Relaxed structures: NbMoSe3Te

Biaxial strain was applied to NbMoSe3Te in the (0001) plane. Positive strain is tensile. Indices refer to the conventional cell of the ordered crystal (P3m1). The atoms and the rest of the lattice relaxed, so that the only stress is the imposed one.

NbMoSe3Te (P3m1), relaxed in optB88-vdW (SIESTA):
{"group": "P3m1", "cell": {"a": 3.477, "c": 13.399}, "sites": [["Mo", "1b", "1/3", "2/3", 0.7442], ["Nb", "1a", 0, 0, 0.2637], ["Se", "1a", 0, 0, 0.621], ["Se", "1a", 0, 0, 0.8677], ["Se", "1b", "1/3", "2/3", 0.3876], ["Te", "1b", "1/3", "2/3", 0.1158]]}

NbMoSe3Te (P3m1), -1% biaxial strain in the (0001) plane, relaxed in r2SCAN+D3(BJ) (VASP):
{"group": "P3m1", "cell": {"a": 3.396, "c": 13.272}, "sites": [["Mo", "1b", "1/3", "2/3", 0.7435], ["Nb", "1a", 0, 0, 0.2642], ["Se", "1a", 0, 0, 0.6211], ["Se", "1a", 0, 0, 0.8662], ["Se", "1b", "1/3", "2/3", 0.3884], ["Te", "1b", "1/3", "2/3", 0.1166]]}

NbMoSe3Te (P3m1), -1% biaxial strain in the (0001) plane, relaxed in rev-vdW-DF2 (VASP):
{"group": "P3m1", "cell": {"a": 3.39, "c": 13.293}, "sites": [["Mo", "1b", "1/3", "2/3", 0.7436], ["Nb", "1a", 0, 0, 0.2641], ["Se", "1a", 0, 0, 0.6198], ["Se", "1a", 0, 0, 0.8677], ["Se", "1b", "1/3", "2/3", 0.3901], ["Te", "1b", "1/3", "2/3", 0.1147]]}

NbMoSe3Te (P3m1), -1% biaxial strain in the (0001) plane, relaxed in optB88-vdW (SIESTA):
{"group": "P3m1", "cell": {"a": 3.442, "c": 13.456}, "sites": [["Mo", "1b", "1/3", "2/3", 0.744], ["Nb", "1a", 0, 0, 0.2639], ["Se", "1a", 0, 0, 0.6205], ["Se", "1a", 0, 0, 0.8678], ["Se", "1b", "1/3", "2/3", 0.3885], ["Te", "1b", "1/3", "2/3", 0.1154]]}

NbMoSe3Te (P3m1), +1% biaxial strain in the (0001) plane, relaxed in r2SCAN+D3(BJ) (VASP):
{"group": "P3m1", "cell": {"a": 3.464, "c": 13.175}, "sites": [["Mo", "1b", "1/3", "2/3", 0.744], ["Nb", "1a", 0, 0, 0.2639], ["Se", "1a", 0, 0, 0.6222], ["Se", "1a", 0, 0, 0.866], ["Se", "1b", "1/3", "2/3", 0.3868], ["Te", "1b", "1/3", "2/3", 0.1171]]}

NbMoSe3Te (P3m1), +1% biaxial strain in the (0001) plane, relaxed in rev-vdW-DF2 (VASP):
{"group": "P3m1", "cell": {"a": 3.459, "c": 13.173}, "sites": [["Mo", "1b", "1/3", "2/3", 0.7441], ["Nb", "1a", 0, 0, 0.2638], ["Se", "1a", 0, 0, 0.6208], ["Se", "1a", 0, 0, 0.8676], ["Se", "1b", "1/3", "2/3", 0.3885], ["Te", "1b", "1/3", "2/3", 0.1153]]}

NbMoSe3Te (P3m1), +1% biaxial strain in the (0001) plane, relaxed in optB88-vdW (SIESTA):
{"group": "P3m1", "cell": {"a": 3.512, "c": 13.325}, "sites": [["Mo", "1b", "1/3", "2/3", 0.7442], ["Nb", "1a", 0, 0, 0.2638], ["Se", "1a", 0, 0, 0.621], ["Se", "1a", 0, 0, 0.8675], ["Se", "1b", "1/3", "2/3", 0.3872], ["Te", "1b", "1/3", "2/3", 0.1161]]}

NbMoSe3Te (P3m1), +2% biaxial strain in the (0001) plane, relaxed in r2SCAN+D3(BJ) (VASP):
{"group": "P3m1", "cell": {"a": 3.499, "c": 13.125}, "sites": [["Mo", "1b", "1/3", "2/3", 0.7442], ["Nb", "1a", 0, 0, 0.2638], ["Se", "1a", 0, 0, 0.6227], ["Se", "1a", 0, 0, 0.8659], ["Se", "1b", "1/3", "2/3", 0.3861], ["Te", "1b", "1/3", "2/3", 0.1174]]}

NbMoSe3Te (P3m1), +2% biaxial strain in the (0001) plane, relaxed in rev-vdW-DF2 (VASP):
{"group": "P3m1", "cell": {"a": 3.493, "c": 13.115}, "sites": [["Mo", "1b", "1/3", "2/3", 0.7444], ["Nb", "1a", 0, 0, 0.2635], ["Se", "1a", 0, 0, 0.6214], ["Se", "1a", 0, 0, 0.8677], ["Se", "1b", "1/3", "2/3", 0.3876], ["Te", "1b", "1/3", "2/3", 0.1154]]}

NbMoSe3Te (P3m1), +2% biaxial strain in the (0001) plane, relaxed in optB88-vdW (SIESTA):
{"group": "P3m1", "cell": {"a": 3.546, "c": 13.26}, "sites": [["Mo", "1b", "1/3", "2/3", 0.7444], ["Nb", "1a", 0, 0, 0.2637], ["Se", "1a", 0, 0, 0.6214], ["Se", "1a", 0, 0, 0.8675], ["Se", "1b", "1/3", "2/3", 0.3867], ["Te", "1b", "1/3", "2/3", 0.1163]]}

NbMoSe3Te (P3m1), +2% biaxial strain in the (0001) plane, other dimensions held, relaxed in r2SCAN+D3(BJ) (VASP):
{"group": "P3m1", "cell": {"a": 3.499, "c": 13.221}, "sites": [["Mo", "1b", "1/3", "2/3", 0.7441], ["Nb", "1a", 0, 0, 0.2639], ["Se", "1a", 0, 0, 0.6233], ["Se", "1a", 0, 0, 0.865], ["Se", "1b", "1/3", "2/3", 0.3853], ["Te", "1b", "1/3", "2/3", 0.1184]]}

NbMoSe3Te (P3m1), +2% biaxial strain in the (0001) plane, other dimensions held, relaxed in rev-vdW-DF2 (VASP):
{"group": "P3m1", "cell": {"a": 3.493, "c": 13.233}, "sites": [["Mo", "1b", "1/3", "2/3", 0.7442], ["Nb", "1a", 0, 0, 0.2637], ["Se", "1a", 0, 0, 0.6222], ["Se", "1a", 0, 0, 0.8665], ["Se", "1b", "1/3", "2/3", 0.3868], ["Te", "1b", "1/3", "2/3", 0.1166]]}

NbMoSe3Te (P3m1), +2% biaxial strain in the (0001) plane, other dimensions held, relaxed in optB88-vdW (SIESTA):
{"group": "P3m1", "cell": {"a": 3.546, "c": 13.397}, "sites": [["Mo", "1b", "1/3", "2/3", 0.7439], ["Nb", "1a", 0, 0, 0.2642], ["Se", "1a", 0, 0, 0.6219], ["Se", "1a", 0, 0, 0.8659], ["Se", "1b", "1/3", "2/3", 0.3861], ["Te", "1b", "1/3", "2/3", 0.118]]}
